Relaxed structures: Nb2W

The outermost plane of Nb on both faces of a (001) film of Nb2W was replaced by Si, Mo or Ta. The film has 6 atoms in its cell. They relaxed, at the in-plane lattice that an earlier step gave it.

A (001) film of Nb2W, about 10 Å thick, relaxed in PBEsol (our DFT code):
6
Lattice="3.2152 0 0 0 3.2152 0 0 0 21.022" pbc="T T F"
Nb 0 0 6.551
W 1.608 1.608 8.03
Nb 0 0 9.609
Nb 1.608 1.608 11.413
W 0 0 12.992
Nb 1.608 1.608 14.471

A (001) film of Nb2W, about 10 Å thick, relaxed in optPBE-vdW (VASP):
6
Lattice="3.2152 0 0 0 3.2152 0 0 0 21.022" pbc="T T F"
Nb 0 0 6.444
W 1.608 1.608 7.971
Nb 0 0 9.59
Nb 1.608 1.608 11.432
W 0 0 13.051
Nb 1.608 1.608 14.578

A (001) film of Nb2W, about 10 Å thick, relaxed in r2SCAN (our DFT code):
6
Lattice="3.2152 0 0 0 3.2152 0 0 0 21.022" pbc="T T F"
Nb 0 0 6.497
W 1.608 1.608 7.989
Nb 0 0 9.592
Nb 1.608 1.608 11.43
W 0 0 13.033
Nb 1.608 1.608 14.525

A (001) film of Nb2W, about 10 Å thick, with Si for the outermost Nb, relaxed in PBEsol (our DFT code):
6
Lattice="3.2152 0 0 0 3.2152 0 0 0 20.9204" pbc="T T F"
Si 0 0 6.903
W 1.608 1.608 8.049
Nb 0 0 9.64
Nb 1.608 1.608 11.28
W 0 0 12.871
Si 1.608 1.608 14.017

A (001) film of Nb2W, about 10 Å thick, with Si for the outermost Nb, relaxed in optPBE-vdW (VASP):
6
Lattice="3.2152 0 0 0 3.2152 0 0 0 20.9204" pbc="T T F"
Si 0 0 6.811
W 1.608 1.608 8.003
Nb 0 0 9.615
Nb 1.608 1.608 11.305
W 0 0 12.918
Si 1.608 1.608 14.109

A (001) film of Nb2W, about 10 Å thick, with Si for the outermost Nb, relaxed in r2SCAN (our DFT code):
6
Lattice="3.2152 0 0 0 3.2152 0 0 0 20.9204" pbc="T T F"
Si 0 0 6.873
W 1.608 1.608 8.012
Nb 0 0 9.621
Nb 1.608 1.608 11.299
W 0 0 12.909
Si 1.608 1.608 14.047

A (001) film of Nb2W, about 10 Å thick, with Mo for the outermost Nb, relaxed in PBEsol (our DFT code):
6
Lattice="3.2152 0 0 0 3.2152 0 0 0 20.9204" pbc="T T F"
Mo 0 0 6.62
W 1.608 1.608 7.972
Nb 0 0 9.609
Nb 1.608 1.608 11.311
W 0 0 12.948
Mo 1.608 1.608 14.3

A (001) film of Nb2W, about 10 Å thick, with Mo for the outermost Nb, relaxed in optPBE-vdW (VASP):
6
Lattice="3.2152 0 0 0 3.2152 0 0 0 20.9204" pbc="T T F"
Mo 0 0 6.504
W 1.608 1.608 7.906
Nb 0 0 9.577
Nb 1.608 1.608 11.344
W 0 0 13.015
Mo 1.608 1.608 14.416

A (001) film of Nb2W, about 10 Å thick, with Mo for the outermost Nb, relaxed in r2SCAN (our DFT code):
6
Lattice="3.2152 0 0 0 3.2152 0 0 0 20.9204" pbc="T T F"
Mo 0 0 6.561
W 1.608 1.608 7.926
Nb 0 0 9.586
Nb 1.608 1.608 11.334
W 0 0 12.995
Mo 1.608 1.608 14.36

A (001) film of Nb2W, about 10 Å thick, with Ta for the outermost Nb, relaxed in PBEsol (our DFT code):
6
Lattice="3.2152 0 0 0 3.2152 0 0 0 20.9204" pbc="T T F"
Ta 0 0 6.524
W 1.608 1.608 7.972
Nb 0 0 9.549
Nb 1.608 1.608 11.371
W 0 0 12.948
Ta 1.608 1.608 14.396

A (001) film of Nb2W, about 10 Å thick, with Ta for the outermost Nb, relaxed in optPBE-vdW (VASP):
6
Lattice="3.2152 0 0 0 3.2152 0 0 0 20.9204" pbc="T T F"
Ta 0 0 6.417
W 1.608 1.608 7.916
Nb 0 0 9.533
Nb 1.608 1.608 11.387
W 0 0 13.004
Ta 1.608 1.608 14.504

A (001) film of Nb2W, about 10 Å thick, with Ta for the outermost Nb, relaxed in r2SCAN (our DFT code):
6
Lattice="3.2152 0 0 0 3.2152 0 0 0 20.9204" pbc="T T F"
Ta 0 0 6.478
W 1.608 1.608 7.933
Nb 0 0 9.531
Nb 1.608 1.608 11.389
W 0 0 12.988
Ta 1.608 1.608 14.442
